Relaxed structures: TlIn3N4

The amount of Si in TlIn3N4 was varied, by putting it in place of one N atom (site 2 of 4) in cells of 32 and 8 atoms. In each cell the atoms and the lattice relaxed.

Si substituting for N (site 2 of 4) in TlIn3N4 (P3m1), 6.25% Si, relaxed in PBEsol (VASP):
{"group": "P3m1", "cell": {"a": 7.169, "c": 11.844}, "sites": [["In", "1a", 0, 0, 0.0409], ["In", "1a", 0, 0, 0.492], ["In", "1c", "2/3", "1/3", 0.2431], ["In", "3d", 0.0036, 0.5018, 0.0033], ["In", "3d", 0.17, 0.34, 0.2554], ["In", "3d", 0.5036, 0.0072, 0.4912], ["N", "1a", 0, 0, 0.3064], ["N", "1c", "2/3", "1/3", 0.0587], ["N", "1c", "2/3", "1/3", 0.5575], ["N", "3d", 0.0042, 0.5021, 0.8175], ["N", "3d", 0.1691, 0.3381, 0.5431], ["N", "3d", 0.1721, 0.3441, 0.0729], ["N", "3d", 0.5032, 0.0064, 0.3091], ["Si", "1a", 0, 0, 0.8328], ["Tl", "1c", "2/3", "1/3", 0.7524], ["Tl", "3d", 0.1744, 0.3489, 0.7329]]}

Si substituting for N (site 2 of 4) in TlIn3N4 (P3m1), 25% Si, relaxed in PBEsol (VASP):
8
Lattice="1.7875 -3.096 0 -3.575 0 0 0 0 -12.9942" pbc="T T T"
Si 0 -2.064 -10.817
Tl 0 0 -9.122
N 0 0 -6.895
In 0 -2.064 -6.198
N 0 -2.064 -4.036
In 0 0 -3.356
N 0 0 -1.182
In 0 -2.064 -0.495
